Trigonal Co3AgCu3 from first principles

The starting structure is that of Cu (Fm-3m), with 3/7 of the Cu replaced by Co and 1/7 of the Cu replaced by Ag in one ordered arrangement.

How was it computed?
Structure relaxed by r2SCAN in our DFT code. Relaxed separately: PBEsol (our DFT code) and the machine-learned potential PET-OMat-S.

Computing times, on virtual CPUs of a shared AMD EPYC server
Method | k-points | One run
r2SCAN (our DFT code) | 15×15×15 | 1.8 min on 8 CPUs
r2SCAN (VASP) | 15×15×15 | not given
PBEsol (our DFT code) | 15×15×15 | 2.1 min on 4 CPUs
MS-PBEl (VASP) | 15×15×15 | not given
r2SCAN (our DFT code, second run) | 15×15×15 | 2.3 min on 4 CPUs
PET-OMat-S | n/a | under 1 s on 1 CPU
One run is the wall time to compute the 7-atom cell from scratch, at fixed geometry with those k-points, plus any analysis of its bands, orbitals and charges, which differs between methods.

r2SCAN tends to overstate a metal's moments. The density of states is a broadened average over interpolated bands, and can be 20% or more from the value at the Fermi level itself. Bulk Co3AgCu3 was computed with parallel spins. At its relaxed geometry under PBEsol, one antiparallel start ends within 15 meV per magnetic atom, so the true order is left open.

Where are the atoms?
The crystal is trigonal (R3m). Its primitive cell in POSCAR format:
Co3AgCu3
1.0
-1.2883 2.2314 0
1.2883 2.2314 0
1.2883 -0.7438 -14.7289
Co Cu Ag
3 3 1
Direct
0.0018 0.9991 0.0028
0.424 0.288 0.136
0.5795 0.7102 0.8693
0.8504 0.5748 0.2756
0.2758 0.8621 0.4137
0.1536 0.4232 0.7304
0.7148 0.1426 0.5722

What does the calculation predict?
Formation energy (eV/atom): r2SCAN gives 0.132, PBEsol gives 0.140, PET-OMat-S gives 0.136
Spin moment per atom (μB): r2SCAN gives 0.79, PBEsol gives 0.70
Volume per atom (Å³): r2SCAN gives 12.10, PBEsol gives 11.79, PET-OMat-S gives 12.35
Bulk modulus (GPa): PET-OMat-S gives 150
Density of states at E_F (states/eV per atom): r2SCAN gives 0.56, PBEsol gives 0.69
Highest phonon at Γ (cm⁻¹): PBEsol gives 294, PET-OMat-S gives 268

It has no band gap in r2SCAN, and the states at the Fermi level are mainly Co d.

What is known of its stability?
At 0 K, PBEsol finds no imaginary vibration at the zone centre. In r2SCAN it is unstable against its elements.